Relaxed structures from a DFT study of interstitial Ni in BN (P63/mmc)

They can include metastable forms and reference structures, such as a clean host or a free molecule. Learned potentials proposed many of the starting structures, and made any amorphous part.

A periodic cell (B100N100Ni, charge -1, net moment 1 μB), relaxed in r2SCAN+rVV10:
201
Lattice="12.5026 0 0 6.2513 10.8276 0 0 0 13.0573" pbc="T T T"
N 2.498 2.888 1.541
N 12.497 2.887 1.544
N 13.749 5.056 1.547
N 1.246 0.723 1.575
N 3.748 0.722 1.584
N 6.248 0.723 1.61
N 8.747 0.723 1.611
N 11.247 0.723 1.587
B 2.497 1.446 1.57
B 4.997 1.445 1.596
B 7.497 1.445 1.614
B 9.998 1.445 1.598
B 12.498 1.446 1.572
N 4.998 2.888 1.586
N 7.497 2.888 1.612
N 9.997 2.888 1.588
B 3.745 3.609 1.574
B 6.246 3.61 1.607
B 8.748 3.609 1.608
B 11.25 3.609 1.573
B 13.749 3.61 1.561
N 3.746 5.054 1.579
N 6.247 5.054 1.612
N 8.748 5.054 1.612
N 11.248 5.054 1.577
B 4.995 5.775 1.605
B 7.498 5.775 1.62
B 10 5.775 1.603
B 12.5 5.775 1.576
B 14.997 5.775 1.576
N 4.997 7.22 1.614
N 7.497 7.219 1.621
N 9.998 7.22 1.611
N 12.498 7.221 1.59
N 14.999 7.221 1.593
B 6.247 7.941 1.619
B 8.748 7.942 1.618
B 11.249 7.941 1.607
B 13.748 7.941 1.601
B 16.248 7.941 1.611
N 6.247 9.385 1.61
N 8.748 9.385 1.608
N 11.249 9.385 1.611
N 13.749 9.386 1.613
N 16.249 9.385 1.614
B 7.497 10.108 1.601
B 9.998 10.107 1.604
B 12.499 10.107 1.614
B 14.998 10.107 1.615
B 17.499 10.108 1.607
N 13.759 3.606 4.33
B 1.256 0.713 4.747
N 2.508 1.426 4.712
N 12.506 1.426 4.716
B 2.497 2.89 4.699
B 12.519 2.89 4.705
N 3.77 3.612 4.719
N 11.245 3.612 4.721
B 13.759 5.036 4.724
N 12.496 5.779 4.731
N 15.02 5.78 4.734
B 3.751 0.719 4.812
B 11.263 0.719 4.815
N 5.006 1.44 4.842
N 10.008 1.441 4.846
B 5.004 2.889 4.816
B 10.011 2.889 4.818
B 3.761 5.053 4.759
B 11.253 5.053 4.757
N 5.012 5.775 4.838
N 10.002 5.775 4.837
B 12.506 7.21 4.825
B 15.011 7.21 4.826
N 7.507 10.097 4.83
B 6.255 0.72 4.886
B 8.76 0.72 4.888
N 7.507 1.442 4.896
B 7.507 2.887 4.885
N 6.258 3.608 4.869
N 8.755 3.608 4.87
B 6.257 5.051 4.87
B 8.756 5.051 4.87
N 7.507 5.773 4.895
B 5.008 7.216 4.873
B 7.507 7.216 4.896
B 10.006 7.216 4.869
N 6.258 7.936 4.894
N 8.756 7.937 4.893
N 11.255 7.938 4.871
N 13.758 7.937 4.855
N 16.261 7.938 4.874
B 6.257 9.38 4.867
B 8.757 9.38 4.866
B 11.256 9.379 4.884
B 13.758 9.378 4.891
B 16.261 9.38 4.888
N 10.007 10.1 4.866
N 12.507 10.102 4.897
N 15.009 10.102 4.899
N 17.509 10.1 4.868
Ni 13.762 3.592 6.252
N 7.497 7.22 8.145
N 3.751 0.719 8.241
N 6.248 0.722 8.155
N 8.746 0.723 8.157
N 11.243 0.719 8.245
B 4.998 1.444 8.21
B 7.497 1.444 8.153
B 9.996 1.444 8.214
N 5.002 2.886 8.243
N 7.497 2.888 8.156
N 9.992 2.887 8.247
B 6.247 3.609 8.184
B 8.747 3.609 8.185
N 6.247 5.054 8.173
N 8.749 5.054 8.173
B 4.991 5.772 8.205
B 7.498 5.775 8.155
B 10.004 5.772 8.206
N 4.996 7.219 8.174
N 9.998 7.219 8.175
B 6.246 7.942 8.154
B 8.748 7.942 8.154
B 11.249 7.942 8.186
B 13.749 7.943 8.22
B 16.248 7.942 8.188
N 6.247 9.386 8.169
N 8.748 9.386 8.168
N 11.249 9.385 8.157
N 13.748 9.387 8.161
N 16.248 9.386 8.157
B 7.497 10.114 8.2
B 9.999 10.107 8.181
B 12.499 10.107 8.154
B 14.998 10.107 8.155
B 17.498 10.107 8.182
N 1.246 0.724 8.291
B 2.504 1.447 8.338
B 12.49 1.447 8.344
B 3.748 3.603 8.342
B 11.246 3.602 8.346
B 13.747 3.615 8.278
N 3.746 5.054 8.299
N 11.249 5.053 8.301
N 12.497 7.227 8.255
N 15 7.226 8.253
B 12.504 5.783 8.357
B 14.993 5.782 8.355
N 2.52 2.875 8.458
N 12.473 2.874 8.466
N 13.748 5.086 8.483
B 3.755 0.72 11.45
B 6.256 0.72 11.431
B 8.758 0.72 11.432
N 5.006 1.441 11.444
N 7.507 1.441 11.43
N 10.007 1.441 11.446
B 7.507 2.886 11.436
N 6.257 3.607 11.443
N 8.757 3.607 11.444
B 6.257 5.051 11.443
B 8.758 5.051 11.444
N 7.507 5.772 11.437
B 5.007 7.215 11.443
B 7.507 7.216 11.435
B 10.007 7.216 11.444
N 6.257 7.937 11.437
N 8.757 7.938 11.436
N 11.257 7.938 11.447
N 16.259 7.938 11.445
B 6.257 9.381 11.441
B 8.757 9.382 11.44
B 11.257 9.381 11.437
B 13.758 9.38 11.435
B 16.259 9.381 11.437
N 7.507 10.102 11.45
N 10.008 10.103 11.441
N 12.508 10.103 11.432
N 15.008 10.103 11.431
N 17.509 10.103 11.442
B 1.256 0.72 11.464
B 11.259 0.72 11.451
N 2.506 1.44 11.47
N 12.508 1.44 11.472
B 2.504 2.886 11.464
B 5.005 2.886 11.452
B 10.009 2.886 11.454
B 12.509 2.885 11.466
N 3.757 3.608 11.473
N 11.257 3.608 11.476
N 13.758 3.607 11.479
B 13.758 5.049 11.467
B 3.756 5.05 11.467
B 11.258 5.051 11.469
N 5.007 5.772 11.454
N 10.006 5.773 11.456
N 12.507 5.773 11.479
N 15.009 5.773 11.475
B 12.507 7.214 11.455
B 15.009 7.215 11.456
N 13.758 7.937 11.45

A periodic cell (B100N100Ni, charge +1, net moment 1 μB), relaxed in r2SCAN+rVV10 with forces of up to 0.11 eV/Å left:
201
Lattice="12.5026 0 0 6.2513 10.8276 0 0 0 13.0573" pbc="T T T"
Ni 12.375 -0.001 0.002
N 6.253 0.72 1.643
N 5.002 2.888 1.645
N 7.503 2.888 1.641
B 6.252 3.609 1.634
N 3.752 5.054 1.639
N 6.252 5.055 1.62
N 8.752 5.054 1.633
B 5.001 5.772 1.623
B 7.501 5.772 1.619
B 10.003 5.774 1.64
B 15.003 5.774 1.647
N 5.004 7.223 1.619
N 7.498 7.223 1.609
N 10.002 7.218 1.634
N 12.502 7.217 1.644
N 15.003 7.218 1.646
B 6.251 7.93 1.611
B 8.755 7.936 1.644
B 11.254 7.939 1.644
N 6.25 9.403 1.646
N 11.253 9.383 1.647
B 12.503 10.104 1.647
N 3.755 0.723 1.683
N 8.753 0.722 1.685
B 5.007 1.445 1.655
B 7.499 1.445 1.653
B 2.518 1.452 1.739
B 9.987 1.455 1.727
N 2.504 2.888 1.698
N 10.002 2.888 1.688
B 3.755 3.612 1.659
B 8.749 3.612 1.652
B 11.25 3.615 1.705
B 13.759 3.616 1.71
N 11.253 5.052 1.659
N 13.754 5.053 1.662
B 12.503 5.775 1.657
B 13.751 7.938 1.651
B 16.249 7.933 1.666
N 8.759 9.382 1.698
N 13.752 9.383 1.655
N 16.242 9.378 1.735
B 10.012 10.107 1.681
B 14.993 10.105 1.698
N 1.26 0.727 1.821
N 11.252 0.727 1.803
B 12.509 1.467 1.83
N 12.505 2.896 1.759
B 7.53 10.107 1.758
B 17.472 10.099 1.777
B 1.252 0.723 4.932
B 3.752 0.722 4.92
B 6.251 0.722 4.911
B 8.751 0.722 4.92
B 11.252 0.723 4.931
N 2.501 1.444 4.927
N 5.001 1.444 4.911
N 7.502 1.444 4.91
N 10.002 1.444 4.923
N 12.503 1.444 4.932
B 2.501 2.889 4.925
B 5.001 2.888 4.911
B 7.501 2.888 4.909
B 10.002 2.889 4.922
B 12.503 2.89 4.932
N 3.751 3.609 4.913
N 6.251 3.61 4.904
N 8.752 3.609 4.91
N 11.252 3.61 4.923
N 13.753 3.61 4.925
B 3.751 5.053 4.909
B 6.251 5.053 4.902
B 8.752 5.053 4.906
B 11.252 5.054 4.915
B 13.753 5.054 4.917
N 5.001 5.775 4.9
N 7.501 5.775 4.899
N 10.002 5.775 4.905
N 12.503 5.775 4.911
N 15.003 5.775 4.909
B 5 7.218 4.906
B 7.502 7.218 4.904
B 10.003 7.218 4.906
B 12.503 7.219 4.908
B 15.002 7.218 4.909
N 6.251 7.941 4.902
N 8.752 7.94 4.904
N 11.252 7.941 4.905
N 13.753 7.941 4.907
N 16.253 7.94 4.908
B 6.252 9.383 4.921
B 8.754 9.383 4.915
B 11.253 9.384 4.91
B 13.752 9.384 4.911
B 16.251 9.383 4.917
N 7.502 10.106 4.919
N 10.002 10.106 4.913
N 12.503 10.106 4.908
N 15.003 10.106 4.915
N 17.504 10.106 4.918
N 1.25 0.722 8.145
N 8.751 0.722 8.145
N 11.252 0.722 8.142
B 2.502 1.445 8.148
B 7.5 1.444 8.149
B 10 1.445 8.143
B 12.502 1.445 8.14
B 5.001 5.774 8.146
B 7.501 5.774 8.145
N 5.001 7.218 8.138
N 7.501 7.218 8.137
B 6.251 7.938 8.13
B 8.752 7.939 8.138
B 16.252 7.939 8.138
N 6.251 9.384 8.13
N 8.751 9.384 8.137
N 16.253 9.384 8.136
B 7.502 10.105 8.131
B 10.003 10.106 8.144
B 15.001 10.106 8.14
B 17.502 10.105 8.129
N 3.75 0.722 8.15
N 6.251 0.722 8.154
B 5.001 1.444 8.153
N 2.5 2.888 8.159
N 5.001 2.887 8.157
N 7.501 2.887 8.154
N 10.002 2.888 8.152
N 12.502 2.887 8.16
B 3.751 3.61 8.156
B 6.251 3.609 8.153
B 8.751 3.61 8.152
B 11.251 3.61 8.155
B 13.753 3.61 8.158
N 3.75 5.053 8.156
N 6.251 5.053 8.151
N 8.752 5.053 8.153
N 11.252 5.053 8.161
N 13.752 5.053 8.163
B 10.002 5.775 8.153
B 12.502 5.775 8.16
B 15.003 5.775 8.156
N 10.002 7.219 8.15
N 12.502 7.218 8.158
N 15.003 7.218 8.151
B 11.252 7.94 8.152
B 13.752 7.94 8.152
N 11.252 9.384 8.152
N 13.753 9.384 8.15
B 12.502 10.106 8.151
B 6.255 9.361 11.234
N 17.501 10.101 11.248
B 1.277 0.724 11.311
B 11.219 0.728 11.279
N 9.99 1.45 11.322
N 6.251 7.932 11.306
B 8.767 9.376 11.335
B 16.236 9.374 11.327
N 7.507 10.102 11.256
B 3.758 0.722 11.387
B 6.249 0.725 11.415
B 8.74 0.723 11.359
N 2.506 1.448 11.371
N 4.999 1.446 11.418
N 7.499 1.445 11.405
N 12.499 1.426 11.416
B 2.502 2.894 11.421
B 5.002 2.89 11.42
B 7.499 2.89 11.41
B 9.995 2.895 11.393
N 3.749 3.61 11.43
N 6.25 3.611 11.418
N 8.75 3.611 11.415
N 11.253 3.606 11.442
B 3.749 5.054 11.422
B 6.25 5.053 11.406
B 8.75 5.055 11.416
B 11.251 5.056 11.439
B 13.751 5.056 11.443
N 4.999 5.776 11.403
N 7.501 5.776 11.402
N 10.001 5.774 11.424
N 12.501 5.774 11.442
N 15.001 5.774 11.429
B 4.996 7.213 11.356
B 7.506 7.214 11.356
B 10.005 7.217 11.407
B 12.502 7.22 11.428
B 14.998 7.217 11.409
N 8.753 7.94 11.37
N 11.252 7.941 11.419
N 13.752 7.941 11.42
N 16.251 7.941 11.372
B 11.257 9.384 11.411
B 13.748 9.383 11.407
N 10.003 10.105 11.386
N 12.503 10.109 11.419
N 15.002 10.107 11.372
B 12.5 2.898 11.45
N 13.747 3.605 11.453

A periodic cell (B48N48Ni, charge -2), relaxed in r2SCAN+rVV10 with forces of up to 0.19 eV/Å left:
97
Lattice="3.7508 -6.4965 6.5286 -7.5016 0 6.5286 -5.001 -8.662 0" pbc="T T T"
N -2.498 -1.455 1.637
N -6.237 -7.961 1.74
B -4.876 -7.289 1.736
B -2.614 -7.293 1.731
B -1.267 -5.074 1.728
N -3.746 -3.603 1.711
N -1.245 -3.615 1.67
B -2.494 -2.894 1.669
B 0.007 -2.881 1.657
N 0.009 -1.439 1.716
B -1.244 -0.723 1.701
B -3.745 -9.308 1.82
B -3.743 -5.049 1.827
N -4.983 -5.774 1.858
N -2.505 -5.772 1.86
N -3.746 -7.983 2.616
B -3.757 -7.951 4.251
N -3.764 -9.404 4.746
N -5.022 -7.219 4.723
N -2.499 -7.216 4.735
B -4.997 -10.104 4.846
B -2.529 -10.1 4.829
N -8.766 -9.393 4.817
N -6.263 -9.388 4.832
N -1.263 -9.385 4.817
B -8.76 -7.948 4.833
B -6.246 -7.933 4.816
B -1.278 -7.932 4.824
B -5.015 -5.801 4.818
B -2.509 -5.799 4.838
N -3.762 -5.062 4.847
N -5.011 -2.9 4.833
B -5.015 -1.461 4.757
B -3.761 -12.273 4.932
N -5.012 -11.557 4.945
N -2.512 -11.554 4.907
B -7.507 -10.108 4.859
N -7.518 -7.225 4.895
N -0.009 -7.22 4.92
B -7.514 -5.784 4.903
B -0.013 -5.779 4.936
N -6.267 -5.059 4.905
N -1.259 -5.056 4.948
N 1.241 -5.057 4.931
B -6.263 -3.622 4.864
B -3.761 -3.627 4.866
B -1.261 -3.615 4.935
N -2.513 -2.893 4.893
Ni -11.251 -7.303 6.625
N -6.241 -12.289 8.122
B -7.494 -11.565 8.128
B -4.982 -11.572 8.145
N -4.99 -10.126 8.131
B -6.243 -9.402 8.136
B -3.739 -9.402 8.118
N -6.252 -7.959 8.134
N -3.749 -7.957 8.089
N -1.249 -7.949 8.104
B -5.003 -7.236 8.091
B -2.5 -7.232 8.079
B 0.007 -7.232 8.131
N -5.002 -5.789 8.094
N -2.497 -5.786 8.075
N 0.011 -5.79 8.136
B -6.26 -5.066 8.134
B -3.751 -5.064 8.084
B -1.238 -5.071 8.107
N -3.75 -3.618 8.11
B -3.716 -13.739 8.203
N -3.735 -12.288 8.196
N -10 -10.102 8.249
N -7.488 -10.128 8.161
N -2.491 -10.119 8.176
B -8.743 -9.393 8.233
B -1.243 -9.392 8.167
B -7.525 -7.244 8.192
N -7.505 -5.79 8.183
N -6.247 -3.618 8.15
B -5.003 -2.876 8.159
B -2.469 -11.574 8.255
N -8.754 -7.968 8.266
N -2.515 -7.263 11.15
B -7.515 -14.486 11.293
N -8.768 -13.72 11.284
N -6.262 -13.72 11.272
N -7.515 -11.547 11.326
B -3.761 -7.958 11.299
B -8.77 -12.272 11.356
B -6.266 -12.275 11.352
N -5.016 -11.555 11.423
B -7.522 -10.103 11.365
B -5.019 -10.114 11.409
N -6.264 -9.385 11.398
N -3.767 -9.398 11.377
B -6.264 -7.94 11.414
N -5.009 -7.224 11.365
B -5.017 -5.781 11.383

A periodic cell (B48N48Ni, charge -1, net moment 1 μB), relaxed in r2SCAN+rVV10 with forces of up to 0.18 eV/Å left:
97
Lattice="3.7508 -6.4965 6.5286 -7.5016 0 6.5286 -5.001 -8.662 0" pbc="T T T"
N -3.736 -3.599 1.629
B -3.744 -9.369 1.682
N -6.245 -7.923 1.676
N -3.743 -7.925 1.677
B -4.994 -7.202 1.675
B -2.491 -7.206 1.663
N -4.99 -5.761 1.655
N -2.489 -5.763 1.671
B -3.74 -5.04 1.656
B -1.236 -5.041 1.672
N -1.239 -3.597 1.702
B -2.489 -2.875 1.667
B 0.011 -2.872 1.688
N -2.489 -1.432 1.663
N 0.008 -1.428 1.701
B -1.243 -0.706 1.674
N -3.735 -9.396 4.826
B -3.738 -7.952 4.835
N -4.989 -7.23 4.824
N -2.487 -7.227 4.818
B -2.489 -5.785 4.848
B -3.737 -12.28 4.907
N -4.988 -11.56 4.869
N -2.485 -11.561 4.902
B -7.488 -10.117 4.884
B -4.984 -10.116 4.851
B -2.485 -10.117 4.869
N -8.738 -9.397 4.92
N -6.237 -9.397 4.851
N -1.235 -9.393 4.882
B -8.738 -7.954 4.913
B -6.237 -7.953 4.854
B -1.238 -7.949 4.875
N -7.488 -7.233 4.885
N 0.008 -7.226 4.939
B -4.991 -5.79 4.884
B 0.011 -5.783 4.92
N -3.74 -5.064 4.869
N -1.239 -5.06 4.864
B -3.748 -3.619 4.914
B -1.24 -3.617 4.871
N -2.492 -2.899 4.883
B -7.487 -5.791 4.951
N -6.237 -5.071 4.969
N 1.259 -5.059 4.964
N -4.994 -2.902 5.002
B -4.988 -1.454 5.002
B -6.251 -3.631 5.088
N -6.231 -0.729 5.068
N -7.492 -2.94 5.269
N -3.738 -7.919 7.63
B -2.492 -7.205 7.946
N -6.253 -7.931 8.033
N -1.222 -7.931 7.998
B -4.978 -7.211 8.014
N -4.992 -5.747 8.032
N -2.487 -5.742 7.97
B -3.74 -5.03 8.037
N -6.243 -12.252 8.117
B -7.492 -11.532 8.12
B -4.994 -11.523 8.12
B -2.49 -11.526 8.143
N -7.5 -10.091 8.116
N -5.002 -10.092 8.066
N -2.479 -10.096 8.07
B -6.245 -9.371 8.07
B -1.236 -9.373 8.07
B -3.741 -9.338 8.106
B -7.488 -7.208 8.12
B 0.011 -7.207 8.107
N 0.008 -5.759 8.121
B -6.235 -5.038 8.141
B -1.245 -5.033 8.075
N -3.743 -3.588 8.125
B -3.746 -13.696 8.17
N -3.743 -12.254 8.161
N -9.997 -10.091 8.197
B -8.746 -9.37 8.156
N -8.745 -7.927 8.159
N -7.49 -5.762 8.164
N -6.242 -3.594 8.211
B -4.993 -2.872 8.181
Ni -3.659 -7.837 9.559
B -7.484 -14.45 11.543
N -8.739 -13.725 11.539
N -6.236 -13.726 11.473
B -8.737 -12.286 11.473
B -6.237 -12.283 11.488
N -7.488 -11.56 11.472
N -4.987 -11.57 11.534
B -7.484 -10.114 11.478
B -3.758 -7.982 11.541
B -4.985 -10.127 11.641
N -6.239 -9.394 11.575
B -6.244 -7.944 11.591
B -4.996 -5.786 11.589
N -5.014 -7.214 11.713

A periodic cell (B100N100Ni, charge +1, net moment 1 μB), relaxed in r2SCAN+rVV10 with forces of up to 0.10 eV/Å left:
201
Lattice="12.5026 0 0 6.2513 10.8276 0 0 0 13.0573" pbc="T T T"
Ni 0 0.001 0
N 1.236 0.713 1.647
N 3.75 0.721 1.612
N 6.253 0.724 1.629
B 2.513 1.449 1.609
B 5.005 1.446 1.615
N 2.5 2.884 1.612
N 5.001 2.887 1.611
N 7.501 2.888 1.635
B 3.755 3.609 1.615
B 6.252 3.609 1.625
N 3.754 5.051 1.628
N 6.252 5.051 1.635
N 8.751 5.051 1.638
N 11.252 5.054 1.65
N 13.756 5.054 1.637
B 5.003 5.771 1.649
B 10.001 5.772 1.645
B 12.504 5.775 1.644
B 15.008 5.773 1.638
N 10.005 7.215 1.649
N 12.504 7.218 1.639
B 11.255 7.94 1.643
N 11.256 9.385 1.636
B 12.505 10.109 1.639
N 8.752 0.722 1.692
B 7.501 1.447 1.651
B 9.988 1.452 1.73
N 10.002 2.889 1.686
N 12.504 2.898 1.719
B 8.749 3.61 1.651
B 11.249 3.616 1.688
B 13.757 3.616 1.653
B 7.502 5.77 1.65
N 5.002 7.216 1.69
N 7.504 7.216 1.683
N 15.004 7.217 1.656
B 6.253 7.922 1.727
B 8.758 7.931 1.685
B 13.753 7.94 1.652
B 16.251 7.933 1.704
N 8.763 9.377 1.716
N 13.753 9.384 1.657
B 10.011 10.104 1.653
B 14.997 10.105 1.705
N 11.248 0.722 1.811
B 12.492 1.471 1.769
N 6.251 9.379 1.806
N 16.246 9.378 1.761
B 7.522 10.082 1.767
B 17.484 10.093 1.831
B 1.251 0.722 4.919
B 3.752 0.721 4.904
B 6.252 0.721 4.907
B 8.751 0.721 4.924
B 11.251 0.722 4.932
N 2.5 1.443 4.902
N 5.001 1.443 4.899
N 7.502 1.443 4.911
N 10.002 1.443 4.926
N 12.503 1.443 4.919
B 2.501 2.888 4.904
B 5.001 2.887 4.901
B 7.502 2.887 4.91
B 10.002 2.888 4.92
B 12.503 2.889 4.917
N 3.75 3.609 4.899
N 6.251 3.609 4.903
N 8.752 3.609 4.912
N 11.252 3.609 4.915
N 13.753 3.609 4.907
B 3.751 5.053 4.907
B 6.251 5.053 4.909
B 8.752 5.053 4.911
B 11.253 5.053 4.91
B 13.753 5.053 4.907
N 5.001 5.775 4.911
N 7.502 5.775 4.911
N 10.003 5.775 4.908
N 12.503 5.775 4.905
N 15.003 5.775 4.907
B 5 7.218 4.923
B 7.502 7.218 4.919
B 10.003 7.218 4.91
B 12.503 7.218 4.907
B 15.003 7.218 4.915
N 6.251 7.94 4.925
N 8.752 7.94 4.914
N 11.253 7.94 4.905
N 13.753 7.94 4.91
N 16.253 7.94 4.925
B 6.251 9.383 4.932
B 8.753 9.383 4.915
B 11.253 9.383 4.907
B 13.753 9.383 4.915
B 16.252 9.383 4.932
N 7.502 10.105 4.918
N 10.002 10.105 4.906
N 12.503 10.105 4.907
N 15.003 10.105 4.925
N 17.503 10.105 4.932
N 1.25 0.722 8.125
N 3.751 0.722 8.132
N 11.252 0.722 8.139
B 2.502 1.445 8.125
B 5.001 1.444 8.142
B 10.001 1.445 8.142
B 12.503 1.445 8.125
N 2.501 2.888 8.133
N 5.001 2.888 8.147
N 10.002 2.888 8.143
N 12.503 2.888 8.132
B 3.751 3.61 8.142
B 6.251 3.609 8.15
B 8.751 3.61 8.147
B 11.252 3.61 8.138
B 13.753 3.61 8.134
N 8.751 5.053 8.149
N 11.252 5.053 8.146
N 13.753 5.053 8.146
B 7.501 5.774 8.147
B 10.002 5.775 8.146
B 12.503 5.775 8.148
N 7.501 7.219 8.142
N 10.002 7.219 8.146
B 6.251 7.939 8.141
B 8.752 7.94 8.137
B 11.252 7.941 8.147
N 6.251 9.384 8.138
N 8.752 9.384 8.131
N 11.252 9.385 8.146
B 7.503 10.105 8.125
B 10.003 10.106 8.133
B 17.503 10.106 8.138
N 6.251 0.723 8.15
N 8.752 0.722 8.151
B 7.501 1.444 8.15
N 7.501 2.888 8.152
N 3.751 5.053 8.15
N 6.251 5.053 8.152
B 5.001 5.774 8.15
B 15.003 5.774 8.151
N 5.001 7.218 8.15
N 12.503 7.219 8.154
N 15.003 7.219 8.158
B 13.753 7.94 8.156
B 16.253 7.939 8.153
N 13.753 9.385 8.158
N 16.254 9.384 8.155
B 12.502 10.107 8.15
B 15.002 10.106 8.153
B 1.271 0.736 11.226
N 7.505 10.107 11.246
B 11.232 0.746 11.29
N 12.503 1.448 11.251
N 2.508 1.45 11.296
N 9.991 1.451 11.341
B 12.501 2.906 11.33
N 6.25 7.929 11.339
B 6.262 9.356 11.288
B 8.766 9.376 11.327
B 3.757 0.722 11.352
B 6.249 0.719 11.418
B 8.743 0.724 11.404
N 5.001 1.444 11.4
N 7.498 1.443 11.421
B 2.503 2.895 11.353
B 5.001 2.888 11.405
B 7.5 2.888 11.414
B 9.996 2.897 11.372
N 3.751 3.611 11.401
N 6.251 3.61 11.418
N 8.749 3.613 11.409
N 11.25 3.612 11.374
N 13.752 3.611 11.367
B 3.746 5.054 11.419
B 6.25 5.053 11.413
B 8.753 5.056 11.412
B 11.252 5.058 11.407
B 13.751 5.057 11.408
N 4.998 5.773 11.421
N 7.502 5.774 11.408
N 10.003 5.777 11.419
N 12.502 5.776 11.422
N 15 5.777 11.429
B 4.996 7.212 11.404
B 7.506 7.212 11.37
B 10.006 7.218 11.406
B 12.503 7.219 11.432
B 14.999 7.219 11.442
N 8.753 7.939 11.372
N 11.254 7.94 11.422
N 13.753 7.941 11.446
N 16.254 7.945 11.445
B 11.253 9.381 11.407
B 13.749 9.382 11.442
B 16.242 9.38 11.448
N 10.002 10.105 11.365
N 12.501 10.103 11.428
N 15.004 10.107 11.445
N 17.519 10.115 11.411

A periodic cell (B100N100Ni, charge +1, net moment 1 μB), relaxed in r2SCAN+rVV10:
201
Lattice="12.5026 0 0 6.2513 10.8276 0 0 0 13.0573" pbc="T T T"
N 1.248 0.723 1.616
N 3.748 0.724 1.626
N 6.249 0.724 1.631
N 8.75 0.724 1.625
N 11.251 0.723 1.614
B 2.499 1.445 1.608
B 5 1.445 1.623
B 7.5 1.446 1.625
B 9.999 1.445 1.613
B 12.5 1.445 1.601
N 2.499 2.889 1.602
N 4.999 2.889 1.619
N 7.5 2.889 1.624
N 10 2.889 1.608
N 12.501 2.889 1.595
B 3.75 3.611 1.605
B 6.25 3.611 1.621
B 8.749 3.611 1.615
B 11.249 3.612 1.596
B 13.751 3.612 1.589
N 3.749 5.054 1.606
N 6.249 5.054 1.622
N 8.75 5.054 1.618
N 11.25 5.054 1.599
N 13.751 5.055 1.59
B 5 5.776 1.615
B 7.499 5.776 1.621
B 9.999 5.776 1.611
B 12.5 5.777 1.597
B 15.002 5.777 1.599
N 5 7.22 1.62
N 7.5 7.22 1.624
N 10 7.22 1.62
N 12.5 7.22 1.611
N 15.001 7.22 1.611
B 6.249 7.941 1.621
B 8.749 7.941 1.622
B 11.25 7.941 1.619
B 13.751 7.942 1.615
B 16.252 7.941 1.617
N 6.249 9.385 1.621
N 8.75 9.385 1.625
N 11.25 9.385 1.629
N 13.751 9.386 1.627
N 16.251 9.385 1.623
B 7.5 10.105 1.618
B 10 10.106 1.625
B 12.501 10.107 1.628
B 15.001 10.107 1.624
B 17.501 10.106 1.618
B 2.504 2.92 4.739
B 12.479 2.915 4.703
N 13.744 3.629 4.659
B 1.234 0.698 4.773
B 11.227 0.722 4.847
N 12.494 1.456 4.785
B 9.987 2.896 4.84
N 3.747 3.622 4.8
N 11.236 3.622 4.773
B 3.746 5.069 4.825
B 11.239 5.068 4.812
B 13.744 5.08 4.753
N 12.492 5.785 4.811
N 14.995 5.785 4.816
N 7.491 10.1 4.815
B 3.752 0.723 4.914
B 6.242 0.724 4.914
B 8.739 0.725 4.895
N 7.49 1.446 4.906
N 2.477 1.46 4.872
N 4.988 1.451 4.912
N 9.992 1.451 4.87
B 4.995 2.896 4.87
B 7.492 2.89 4.894
N 6.243 3.612 4.891
N 8.741 3.614 4.879
B 6.242 5.058 4.883
B 8.742 5.059 4.877
N 4.994 5.783 4.873
N 7.492 5.779 4.89
N 9.992 5.784 4.867
B 4.989 7.226 4.883
B 7.493 7.222 4.886
B 9.996 7.226 4.885
B 12.494 7.229 4.864
B 14.993 7.229 4.865
N 6.241 7.943 4.884
N 8.744 7.944 4.891
N 13.743 7.948 4.883
N 16.243 7.949 4.89
N 11.245 7.95 4.894
B 6.238 9.381 4.856
B 8.744 9.382 4.874
B 11.245 9.391 4.911
B 13.744 9.39 4.904
B 16.242 9.39 4.892
N 9.989 10.116 4.914
N 12.493 10.111 4.918
N 14.994 10.112 4.905
N 17.496 10.113 4.874
Ni 1.224 2.12 6.53
B 8.761 3.606 8.149
B 11.252 3.606 8.145
N 8.763 5.047 8.141
N 11.267 5.042 8.139
B 10.011 5.767 8.144
N 6.264 0.717 8.184
N 8.762 0.718 8.176
B 5.018 1.435 8.223
B 7.512 1.44 8.171
B 10.009 1.434 8.199
N 5.014 2.88 8.194
N 7.514 2.884 8.159
N 10.015 2.879 8.153
N 12.526 2.869 8.185
B 3.777 3.609 8.212
B 6.266 3.606 8.168
N 3.761 5.045 8.179
N 6.262 5.047 8.155
N 13.765 5.056 8.223
B 5.014 5.768 8.165
B 7.512 5.768 8.154
B 12.512 5.774 8.172
B 15.018 5.777 8.191
N 5.014 7.21 8.167
N 7.513 7.21 8.171
N 10.011 7.208 8.159
N 12.513 7.212 8.159
N 15.015 7.215 8.167
B 6.263 7.929 8.193
B 8.762 7.929 8.19
B 11.261 7.931 8.168
B 13.763 7.936 8.167
B 16.267 7.932 8.174
N 6.261 9.374 8.244
N 8.765 9.374 8.245
N 11.264 9.373 8.191
N 13.763 9.379 8.169
N 16.262 9.374 8.191
B 10.018 10.091 8.245
B 12.513 10.099 8.183
B 15.013 10.1 8.18
B 17.509 10.089 8.241
N 3.769 0.709 8.289
N 11.257 0.707 8.275
B 12.499 1.411 8.327
N 2.512 2.877 8.275
B 13.771 3.629 8.272
B 7.514 10.078 8.303
N 1.264 0.704 8.396
B 2.529 1.419 8.358
B 6.254 0.72 11.445
B 8.754 0.72 11.441
N 7.504 1.442 11.438
N 10.004 1.442 11.443
B 5.004 2.886 11.447
B 7.504 2.885 11.436
B 10.004 2.885 11.437
B 12.504 2.886 11.449
N 3.753 3.607 11.445
N 6.254 3.607 11.436
N 8.754 3.607 11.429
N 11.255 3.607 11.432
N 13.755 3.607 11.44
B 3.754 5.052 11.439
B 6.254 5.051 11.435
B 8.754 5.051 11.43
B 11.254 5.052 11.431
B 13.755 5.053 11.437
N 5.003 5.773 11.435
N 7.504 5.773 11.431
N 10.005 5.773 11.427
N 12.505 5.773 11.429
N 15.005 5.773 11.434
B 5.003 7.217 11.44
B 7.504 7.216 11.442
B 10.005 7.217 11.437
B 12.505 7.218 11.432
B 15.005 7.218 11.435
N 6.253 7.938 11.446
N 8.754 7.938 11.445
N 11.255 7.939 11.435
N 13.755 7.939 11.432
N 16.255 7.939 11.438
B 11.255 9.382 11.446
B 13.755 9.382 11.438
B 16.255 9.382 11.444
N 12.505 10.104 11.441
N 15.005 10.104 11.439
B 1.253 0.719 11.469
B 3.755 0.719 11.462
B 11.253 0.719 11.455
N 2.503 1.442 11.463
N 5.003 1.442 11.452
N 12.505 1.442 11.456
B 2.504 2.886 11.456
B 6.253 9.381 11.458
B 8.755 9.381 11.46
N 7.504 10.104 11.466
N 10.005 10.104 11.458
N 17.506 10.104 11.453
